Relaxed structures: NaH

In NaH, one Na atom in 16 was replaced by Mg, Al or Sn. All runs used one cell of 32 atoms, in which the atoms and the lattice relaxed.

Mg substituting for Na in NaH (Fm-3m), 1 in 16, relaxed in r2SCAN (VASP):
{"group": "Im-3m", "cell": {"a": 9.572}, "sites": [["H", "8c", 0.25, 0.25, 0.25], ["H", "12d", 0, 0.25, 0.5], ["H", "12e", 0, 0, 0.2185], ["Mg", "2a", 0, 0, 0], ["Na", "6b", 0, 0, 0.5], ["Na", "24h", 0, 0.2496, 0.2496]]}

Al substituting for Na in NaH (Fm-3m), 1 in 16, relaxed in r2SCAN (VASP):
{"group": "R3m", "cell": {"a": 13.598, "c": 8.55}, "sites": [["Al", "3a", 0, 0, 0.9385], ["H", "3a", 0, 0, 0.4712], ["H", "9b", 0.1005, 0.201, 0.1938], ["H", "9b", 0.1246, 0.0623, 0.8182], ["H", "9b", 0.1675, 0.335, 0.8373], ["H", "18c", 0.0091, 0.26, 0.5144], ["Na", "9b", 0.0855, 0.1709, 0.6409], ["Na", "9b", 0.1544, 0.0772, 0.3017], ["Na", "9b", 0.1722, 0.3444, 0.3441], ["Na", "18c", 0.0095, 0.2573, 0.0193]]}

Al substituting for Na in NaH (Fm-3m), 1 in 16, relaxed in PBEsol (GPAW):
{"group": "R3m", "cell": {"a": 13.605, "c": 8.454}, "sites": [["Al", "3a", 0, 0, 0.9616], ["H", "3a", 0, 0, 0.4746], ["H", "9b", 0.0993, 0.1986, 0.1847], ["H", "9b", 0.1271, 0.0635, 0.8347], ["H", "9b", 0.1679, 0.3357, 0.8333], ["H", "18c", 0.0075, 0.2571, 0.5108], ["Na", "9b", 0.0849, 0.1699, 0.6476], ["Na", "9b", 0.1564, 0.0782, 0.306], ["Na", "9b", 0.1708, 0.3416, 0.3402], ["Na", "18c", 0.0082, 0.2562, 0.0132]]}

Sn substituting for Na in NaH (Fm-3m), 1 in 16, spin-polarized, relaxed in r2SCAN (VASP) (doubtful):
{"group": "R3m", "cell": {"a": 13.585, "c": 8.596}, "sites": [["H", "3a", 0, 0, 0.5163], ["H", "9b", 0.0018, 0.5009, 0.4993], ["H", "9b", 0.0701, 0.1402, 0.1916], ["H", "9b", 0.19, 0.095, 0.8067], ["H", "18c", 0.082, 0.4097, 0.1601], ["Na", "9b", 0.0074, 0.5037, 0.9947], ["Na", "9b", 0.0811, 0.1621, 0.6764], ["Na", "9b", 0.1725, 0.0862, 0.3537], ["Na", "18c", 0.0855, 0.4125, 0.6534], ["Sn", "3a", 0, 0, 0.0339]]}

Sn substituting for Na in NaH (Fm-3m), 1 in 16, spin-polarized, relaxed in PBEsol (GPAW):
{"group": "R3m", "cell": {"a": 13.585, "c": 8.533}, "sites": [["H", "3a", 0, 0, 0.5128], ["H", "9b", 0.0014, 0.5007, 0.5007], ["H", "9b", 0.0719, 0.1439, 0.1812], ["H", "9b", 0.1859, 0.093, 0.8129], ["H", "18c", 0.0824, 0.4114, 0.1624], ["Na", "9b", 0.0055, 0.5027, 0.9968], ["Na", "9b", 0.082, 0.164, 0.6734], ["Na", "9b", 0.1717, 0.0858, 0.3495], ["Na", "18c", 0.0848, 0.413, 0.6577], ["Sn", "3a", 0, 0, 0.0218]]}
